Relaxed structures: MgZnBr4

In a sheet of MgZnBr4, a fraction x of the Br atoms was replaced by Cl. Every composition used one cell of 12 atoms with 8 of these sites, and the atoms and the in-plane lattice relaxed.

A sheet of Mg2Zn2Br7Cl, relaxed in PBEsol:
12
Lattice="-7.485 0 0 3.7425 -6.4703 0 0 0 15.9799" pbc="T T F"
Br -1.865 -5.344 6.463
Br 1.865 -5.344 6.463
Br -3.743 -2.191 6.494
Cl 0 -2.187 6.676
Mg 0 -0.035 7.946
Mg 0 -6.466 7.974
Zn -1.866 -3.231 7.989
Zn 1.866 -3.231 7.989
Br -3.743 -4.296 9.448
Br 0 -4.279 9.468
Br -5.61 -1.108 9.485
Br -1.876 -1.108 9.485

A sheet of MgZnBrCl3, relaxed in PBEsol:
12
Lattice="-7.2183 0 0 3.6091 -6.2793 0 0 0 15.8731" pbc="T T F"
Br -3.609 -2.15 6.393
Cl -1.794 -5.216 6.584
Cl 1.794 -5.216 6.584
Cl 0 -2.131 6.599
Zn -1.805 -3.14 7.937
Zn 1.805 -3.14 7.937
Mg -3.609 0 7.937
Mg 0 0 7.937
Cl -3.609 -4.148 9.275
Cl -5.403 -1.064 9.289
Cl -1.815 -1.064 9.289
Br 0 -4.129 9.481

A sheet of MgZnCl4, relaxed in PBEsol:
12
Lattice="-7.1392 0 0 3.5696 -6.1789 0 0 0 15.8304" pbc="T T F"
Cl -1.785 -5.123 6.541
Cl 1.785 -5.123 6.541
Cl -3.57 -2.092 6.554
Cl 0 -2.092 6.554
Zn -1.785 -3.089 7.915
Zn 1.785 -3.089 7.915
Mg -3.57 0 7.915
Mg 0 0 7.915
Cl -3.57 -4.087 9.276
Cl 0 -4.087 9.276
Cl -5.354 -1.056 9.289
Cl -1.785 -1.056 9.289
